Relaxed structures: LaPd3Se4

Biaxial strain was applied to LaPd3Se4 in the (110) plane. Positive strain is tensile. Indices refer to the conventional cell of the ordered crystal (Pm-3n). The atoms and the rest of the lattice relaxed, so that the only stress is the imposed one.

LaPd3Se4 (Pm-3n), -1.5% biaxial strain in the (110) plane, relaxed in PBE (Quantum ESPRESSO):
{"group": "Cccm", "cell": {"a": 9.925, "b": 10.259, "c": 7.018}, "sites": [["La", "4e", 0.25, 0.25, 0], ["Pd", "4b", 0, 0.5, 0.25], ["Pd", "8l", 0.1237, 0.1278, 0.5], ["Se", "8g", 0.2469, 0, 0.25], ["Se", "8h", 0, 0.2547, 0.25]]}

LaPd3Se4 (Pm-3n), -0.75% biaxial strain in the (110) plane, relaxed in PBE (Quantum ESPRESSO):
{"group": "Cccm", "cell": {"a": 10.0, "b": 10.166, "c": 7.071}, "sites": [["La", "4e", 0.25, 0.25, 0], ["Pd", "4b", 0, 0.5, 0.25], ["Pd", "8l", 0.1246, 0.1268, 0.5], ["Se", "8g", 0.2486, 0, 0.25], ["Se", "8h", 0, 0.2524, 0.25]]}

LaPd3Se4 (Pm-3n), +0.75% biaxial strain in the (110) plane, relaxed in PBE (Quantum ESPRESSO):
{"group": "Cccm", "cell": {"a": 9.989, "b": 10.151, "c": 7.178}, "sites": [["La", "4e", 0.25, 0.25, 0], ["Pd", "4b", 0, 0.5, 0.25], ["Pd", "8l", 0.1232, 0.1254, 0.5], ["Se", "8g", 0.2476, 0, 0.25], ["Se", "8h", 0, 0.2514, 0.25]]}

LaPd3Se4 (Pm-3n), +1.5% biaxial strain in the (110) plane, relaxed in PBE (Quantum ESPRESSO):
{"group": "Cccm", "cell": {"a": 9.902, "b": 10.227, "c": 7.232}, "sites": [["La", "4e", 0.25, 0.25, 0], ["Pd", "4b", 0, 0.5, 0.25], ["Pd", "8l", 0.1215, 0.1258, 0.5], ["Se", "8g", 0.2453, 0, 0.25], ["Se", "8h", 0, 0.2526, 0.25]]}

LaPd3Se4 (Pm-3n), +1.5% biaxial strain in the (110) plane, other dimensions held, relaxed in PBE (Quantum ESPRESSO):
{"group": "Cccm", "cell": {"a": 10.076, "b": 10.227, "c": 7.232}, "sites": [["La", "4e", 0.25, 0.25, 0], ["Pd", "4b", 0, 0.5, 0.25], ["Pd", "8l", 0.1234, 0.1253, 0.5], ["Se", "8g", 0.2479, 0, 0.25], ["Se", "8h", 0, 0.2512, 0.25]]}
